Relaxed structures: ScSeS

Films of ScSeS with (001) faces were cut to different thicknesses. Each has the bulk's composition, and bare surfaces. Indices refer to the conventional cell of the ordered crystal (C2/m). The in-plane lattice was held at the bulk's, and all atoms relaxed.

ScSeS (C2/m), relaxed in PBEsol:
{"group": "C2/m", "cell": {"a": 13.572, "b": 3.755, "c": 5.075, "beta": 96.2}, "sites": [["S", "4i", 0.1918, 0, 0.7338], ["Sc", "4i", 0.1777, 0, 0.2304], ["Se", "4i", 0.0319, 0.5, 0.2307]]}

The (001) surface of ScSeS (C2/m), 5.0 Å film, relaxed in HSE06:
6
Lattice="3.8104 0 0 -1.9052 7.0339 0 0 0 15.686" pbc="T T F"
S 0 3.29 6.397
Se 0 6.951 6.749
Sc 1.905 4.392 7.611
Sc 0 1.505 8.075
Se 0 5.981 8.937
S 1.905 2.607 9.289

The (001) surface of ScSeS (C2/m), 5.0 Å film, relaxed in PBEsol:
6
Lattice="3.7553 0 0 -1.8776 6.7862 0 0 0 15.686" pbc="T T F"
S 0 3.101 6.396
Se 0 6.64 6.718
Sc 1.878 4.293 7.519
Sc 0 1.396 8.167
Se 0 5.835 8.968
S 1.878 2.588 9.29

The (001) surface of ScSeS (C2/m), 5.0 Å film, relaxed in r2SCAN:
6
Lattice="3.8177 0 0 -1.9089 6.9904 0 0 0 15.686" pbc="T T F"
S 0 3.249 6.397
Se 0 6.893 6.74
Sc 1.909 4.383 7.585
Sc 0 1.478 8.101
Se 0 5.958 8.946
S 1.909 2.611 9.289

The (001) surface of ScSeS (C2/m), 10.1 Å film, relaxed in HSE06:
12
Lattice="3.8104 0 0 -1.9052 7.0339 0 0 0 20.731" pbc="T T F"
Se 0 6.67 6.19
S 0 3.307 6.578
Sc 1.905 4.886 7.141
Se 1.905 0.157 8.501
Sc 0 2.213 8.777
S 1.905 3.812 9.447
S 0 1.517 11.284
Sc 1.905 3.116 11.954
Se 0 5.172 12.229
Sc 0 0.443 13.59
S 1.905 2.022 14.153
Se 0 5.693 14.541

The (001) surface of ScSeS (C2/m), 10.1 Å film, relaxed in PBEsol:
12
Lattice="3.7553 0 0 -1.8776 6.7862 0 0 0 20.731" pbc="T T F"
Se 0 6.651 6.073
S 0 3.359 6.652
Sc 1.878 4.974 7.215
Se 1.878 0.182 8.418
Sc 0 2.283 8.818
S 1.878 3.83 9.534
S 0 1.311 11.197
Sc 1.878 2.858 11.913
Se 0 4.96 12.313
Sc 0 0.167 13.516
S 1.878 1.782 14.079
Se 0 5.276 14.658

The (001) surface of ScSeS (C2/m), 10.1 Å film, relaxed in r2SCAN:
12
Lattice="3.8177 0 0 -1.9089 6.9904 0 0 0 20.731" pbc="T T F"
Se 0 6.727 6.104
S 0 3.388 6.604
Sc 1.909 4.993 7.166
Se 1.909 0.172 8.434
Sc 0 2.269 8.781
S 1.909 3.842 9.477
S 0 1.454 11.254
Sc 1.909 3.027 11.95
Se 0 5.124 12.297
Sc 0 0.303 13.565
S 1.909 1.908 14.127
Se 0 5.559 14.627

The (001) surface of ScSeS (C2/m), 15.1 Å film, relaxed in HSE06:
18
Lattice="3.8104 0 0 -1.9052 7.0339 0 0 0 25.7759" pbc="T T F"
Se 0 6.645 6.297
S 0 3.183 6.518
Sc 1.905 4.761 7.019
Se 1.905 0.204 8.599
Sc 0 2.211 8.809
S 1.905 3.869 9.334
S 0 1.848 11.447
Se 0 5.511 11.775
Sc 1.905 3.572 11.872
Sc 0 1.188 13.904
Se 0 6.283 14.001
S 1.905 2.912 14.329
S 0 0.891 16.442
Sc 1.905 2.55 16.967
Se 0 4.557 17.177
Sc 0 0 18.757
S 1.905 1.578 19.258
Se 0 5.149 19.479

The (001) surface of ScSeS (C2/m), 15.1 Å film, relaxed in PBEsol:
18
Lattice="3.7553 0 0 -1.8776 6.7862 0 0 0 25.7759" pbc="T T F"
Se 0 6.764 6.237
S 0 3.369 6.661
Sc 1.878 4.979 7.193
Se 1.878 0.104 8.623
Sc 0 2.225 8.835
S 1.878 3.801 9.41
S 0 1.693 11.432
Se 0 5.33 11.762
Sc 1.878 3.405 11.875
Sc 0 1.188 13.901
Se 0 6.049 14.014
S 1.878 2.9 14.344
S 0 0.792 16.366
Sc 1.878 2.368 16.941
Se 0 4.489 17.153
Sc 1.878 6.4 18.583
S 1.878 1.224 19.115
Se 0 4.615 19.539

The (001) surface of ScSeS (C2/m), 15.1 Å film, relaxed in r2SCAN:
18
Lattice="3.8177 0 0 -1.9089 6.9904 0 0 0 25.7759" pbc="T T F"
Se 0 6.739 6.17
S 0 3.313 6.563
Sc 1.909 4.921 7.07
Se 1.909 0.168 8.516
Sc 0 2.244 8.799
S 1.909 3.86 9.349
S 0 1.804 11.436
Se 0 5.47 11.775
Sc 1.909 3.533 11.87
Sc 0 1.198 13.906
Se 0 6.251 14.001
S 1.909 2.927 14.34
S 0 0.871 16.427
Sc 1.909 2.488 16.977
Se 0 4.563 17.26
Sc 1.909 6.8 18.706
S 1.909 1.418 19.213
Se 0 4.983 19.606

The (001) surface of ScSeS (C2/m), 20.2 Å film, relaxed in HSE06:
24
Lattice="3.8104 0 0 -1.9052 7.0339 0 0 0 30.8209" pbc="T T F"
Se 0 6.774 6.276
S 0 3.303 6.502
Sc 1.905 4.884 6.99
Se 1.905 0.331 8.579
Sc 0 2.339 8.801
S 1.905 4.002 9.306
S 0 2.009 11.452
Se 0 5.689 11.715
Sc 1.905 3.739 11.837
Sc 0 1.35 13.934
Se 0 6.445 13.947
S 1.905 3.077 14.294
S 0 1.115 16.527
Sc 1.905 2.842 16.887
Se 0 4.781 16.874
Sc 0 0.454 18.984
Se 0 5.537 19.105
S 1.905 2.183 19.369
S 0 0.19 21.515
Sc 1.905 1.854 22.02
Se 0 3.862 22.242
Sc 1.905 6.342 23.831
S 1.905 0.89 24.319
Se 0 4.452 24.545

The (001) surface of ScSeS (C2/m), 20.2 Å film, relaxed in PBEsol:
24
Lattice="3.7553 0 0 -1.8776 6.7862 0 0 0 30.8209" pbc="T T F"
Se 1.878 0.029 6.258
S 0 3.403 6.671
Sc 1.878 5.019 7.188
Se 1.878 0.128 8.654
Sc 0 2.253 8.849
S 1.878 3.837 9.395
S 0 1.796 11.484
Se 0 5.464 11.709
Sc 1.878 3.518 11.854
Sc 0 1.287 13.972
Se 0 6.133 13.988
S 1.878 3.02 14.313
S 0 1.025 16.508
Sc 1.878 2.757 16.849
Se 0 4.698 16.832
Sc 0 0.527 18.967
Se 0 5.367 19.112
S 1.878 2.249 19.337
S 0 0.208 21.426
Sc 1.878 1.792 21.972
Se 0 3.917 22.167
Sc 1.878 5.812 23.633
S 1.878 0.641 24.15
Se 0 4.016 24.563

The (001) surface of ScSeS (C2/m), 20.2 Å film, relaxed in r2SCAN:
24
Lattice="3.8177 0 0 -1.9089 6.9904 0 0 0 30.8209" pbc="T T F"
Se 0 6.841 6.139
S 0 3.408 6.546
Sc 1.909 5.022 7.037
Se 1.909 0.263 8.488
Sc 0 2.341 8.788
S 1.909 3.962 9.315
S 0 1.944 11.445
Se 0 5.633 11.7
Sc 1.909 3.681 11.827
Sc 0 1.337 13.94
Se 0 6.389 13.938
S 1.909 3.072 14.294
S 0 1.094 16.527
Sc 1.909 2.829 16.881
Se 0 4.768 16.883
Sc 0 0.486 18.994
Se 0 5.524 19.121
S 1.909 2.222 19.376
S 0 0.205 21.506
Sc 1.909 1.826 22.033
Se 0 3.904 22.333
Sc 1.909 6.135 23.783
S 1.909 0.758 24.275
Se 0 4.316 24.682
